Relaxed structures: SnO2

One point defect at a time was put into SnO2: O vacancy; Sn vacancy. The perfect cell has 27 atoms. Its lattice was held, and the atoms relaxed.

A neutral O vacancy in SnO2 (P3221), 27-atom cell, relaxed in r2SCAN:
26
Lattice="-2.6377 -4.5686 6.2464 5.2754 0 6.2464 -2.6377 4.5686 6.2464" pbc="T T T"
Sn 2.195 0.008 4.139
O 1.168 1.576 4.677
O -1.833 -0.415 5.674
O 3.284 -0.192 5.757
Sn -1.138 -2.178 6.129
O 0.715 -1.855 6.669
O -1.931 2.762 6.661
O -1.894 -2.899 7.787
O 0.714 1.756 7.847
Sn 1.436 -2.572 8.336
Sn -1.169 1.958 8.291
O -1.843 0.231 8.821
O 3.463 0.501 8.916
O -1.575 3.106 9.832
O 1.127 -1.408 9.877
Sn -3.003 -0.286 10.339
Sn 2.297 0.053 10.414
O -4.15 1.223 10.854
O 1.239 1.612 10.916
O -1.886 -0.311 11.96
Sn 1.428 2.684 12.543
Sn -1.051 -1.973 12.562
O 0.77 -1.634 13.137
O 0.695 1.857 14.143
Sn 1.648 -2.338 14.767
O -1.836 0.243 15.135

A neutral O vacancy in SnO2 (P3221), 27-atom cell, relaxed in PBEsol:
26
Lattice="-2.6294 -4.5542 6.2649 5.2588 0 6.2649 -2.6294 4.5542 6.2649" pbc="T T T"
Sn 2.185 0.012 4.136
O 1.146 1.584 4.677
O -1.828 -0.397 5.708
O 3.259 -0.167 5.777
Sn -1.139 -2.174 6.152
O 0.728 -1.839 6.671
O -1.921 2.765 6.659
O -1.86 -2.902 7.832
O 0.714 1.725 7.882
Sn -1.182 1.951 8.305
Sn 1.426 -2.554 8.357
O -1.857 0.211 8.83
O 3.463 0.485 8.934
O 1.105 -1.404 9.917
O -1.592 3.089 9.864
Sn -2.977 -0.292 10.396
Sn 2.294 0.055 10.444
O -4.153 1.212 10.888
O 1.222 1.622 10.925
O -1.859 -0.301 12.022
Sn -1.04 -1.989 12.608
Sn 1.41 2.679 12.57
O 0.789 -1.626 13.172
O 0.706 1.86 14.197
Sn 1.655 -2.325 14.82
O -1.818 0.227 15.165
